Relaxed structures: C5Si

Biaxial strain was applied to C5Si in the (0001) plane. Positive strain is tensile. Indices refer to the conventional cell of the ordered crystal (P3m1). On the cubic axes of the simpler crystal in which Si and C aren't told apart, (0001) is of the type {111}. The atoms and the rest of the lattice relaxed, so that the only stress is the imposed one.

C5Si (P3m1), relaxed in PBEsol (VASP):
{"group": "P3m1", "cell": {"a": 2.715, "c": 6.754}, "sites": [["C", "1a", 0, 0, 0.7206], ["C", "1b", "1/3", "2/3", 0.4195], ["C", "1b", "1/3", "2/3", 0.6462], ["C", "1c", "2/3", "1/3", 0.1178], ["C", "1c", "2/3", "1/3", 0.3437], ["Si", "1a", 0, 0, 0.0022]]}

C5Si (P3m1), -1.5% biaxial strain in the (0001) plane, relaxed in PBEsol (VASP):
{"group": "P3m1", "cell": {"a": 2.674, "c": 6.775}, "sites": [["C", "1a", 0, 0, 0.72], ["C", "1b", "1/3", "2/3", 0.4194], ["C", "1b", "1/3", "2/3", 0.6458], ["C", "1c", "2/3", "1/3", 0.1194], ["C", "1c", "2/3", "1/3", 0.344], ["Si", "1a", 0, 0, 0.0014]]}

C5Si (P3m1), -1.5% biaxial strain in the (0001) plane, relaxed in r2SCAN (GPAW):
{"group": "P3m1", "cell": {"a": 2.687, "c": 6.769}, "sites": [["C", "1a", 0, 0, 0.7213], ["C", "1b", "1/3", "2/3", 0.4195], ["C", "1b", "1/3", "2/3", 0.6459], ["C", "1c", "2/3", "1/3", 0.1174], ["C", "1c", "2/3", "1/3", 0.3434], ["Si", "1a", 0, 0, 0.0025]]}

C5Si (P3m1), -0.75% biaxial strain in the (0001) plane, relaxed in PBEsol (VASP):
{"group": "P3m1", "cell": {"a": 2.695, "c": 6.764}, "sites": [["C", "1a", 0, 0, 0.7203], ["C", "1b", "1/3", "2/3", 0.4195], ["C", "1b", "1/3", "2/3", 0.646], ["C", "1c", "2/3", "1/3", 0.1186], ["C", "1c", "2/3", "1/3", 0.3438], ["Si", "1a", 0, 0, 0.0018]]}

C5Si (P3m1), -0.75% biaxial strain in the (0001) plane, relaxed in r2SCAN (GPAW):
{"group": "P3m1", "cell": {"a": 2.707, "c": 6.759}, "sites": [["C", "1a", 0, 0, 0.7216], ["C", "1b", "1/3", "2/3", 0.4196], ["C", "1b", "1/3", "2/3", 0.646], ["C", "1c", "2/3", "1/3", 0.1167], ["C", "1c", "2/3", "1/3", 0.3432], ["Si", "1a", 0, 0, 0.0029]]}

C5Si (P3m1), +0.75% biaxial strain in the (0001) plane, relaxed in PBEsol (VASP):
{"group": "P3m1", "cell": {"a": 2.735, "c": 6.743}, "sites": [["C", "1a", 0, 0, 0.7208], ["C", "1b", "1/3", "2/3", 0.4196], ["C", "1b", "1/3", "2/3", 0.6463], ["C", "1c", "2/3", "1/3", 0.1171], ["C", "1c", "2/3", "1/3", 0.3435], ["Si", "1a", 0, 0, 0.0027]]}

C5Si (P3m1), +0.75% biaxial strain in the (0001) plane, relaxed in r2SCAN (GPAW):
{"group": "P3m1", "cell": {"a": 2.748, "c": 6.741}, "sites": [["C", "1a", 0, 0, 0.7221], ["C", "1b", "1/3", "2/3", 0.4198], ["C", "1b", "1/3", "2/3", 0.6463], ["C", "1c", "2/3", "1/3", 0.1152], ["C", "1c", "2/3", "1/3", 0.3428], ["Si", "1a", 0, 0, 0.0037]]}

C5Si (P3m1), +1.5% biaxial strain in the (0001) plane, relaxed in PBEsol (VASP):
{"group": "P3m1", "cell": {"a": 2.756, "c": 6.734}, "sites": [["C", "1a", 0, 0, 0.7211], ["C", "1b", "1/3", "2/3", 0.4197], ["C", "1b", "1/3", "2/3", 0.6464], ["C", "1c", "2/3", "1/3", 0.1164], ["C", "1c", "2/3", "1/3", 0.3433], ["Si", "1a", 0, 0, 0.0031]]}

C5Si (P3m1), +1.5% biaxial strain in the (0001) plane, relaxed in r2SCAN (GPAW):
{"group": "P3m1", "cell": {"a": 2.768, "c": 6.733}, "sites": [["C", "1a", 0, 0, 0.7224], ["C", "1b", "1/3", "2/3", 0.4199], ["C", "1b", "1/3", "2/3", 0.6463], ["C", "1c", "2/3", "1/3", 0.1145], ["C", "1c", "2/3", "1/3", 0.3426], ["Si", "1a", 0, 0, 0.0042]]}

C5Si (P3m1), +1.5% biaxial strain in the (0001) plane, other dimensions held, relaxed in PBEsol (VASP):
{"group": "P3m1", "cell": {"a": 2.756, "c": 6.754}, "sites": [["C", "1a", 0, 0, 0.721], ["C", "1b", "1/3", "2/3", 0.4197], ["C", "1b", "1/3", "2/3", 0.6463], ["C", "1c", "2/3", "1/3", 0.1165], ["C", "1c", "2/3", "1/3", 0.3433], ["Si", "1a", 0, 0, 0.0032]]}

C5Si (P3m1), +1.5% biaxial strain in the (0001) plane, other dimensions held, relaxed in r2SCAN (GPAW):
{"group": "P3m1", "cell": {"a": 2.768, "c": 6.75}, "sites": [["C", "1a", 0, 0, 0.7224], ["C", "1b", "1/3", "2/3", 0.4199], ["C", "1b", "1/3", "2/3", 0.6462], ["C", "1c", "2/3", "1/3", 0.1147], ["C", "1c", "2/3", "1/3", 0.3426], ["Si", "1a", 0, 0, 0.0042]]}
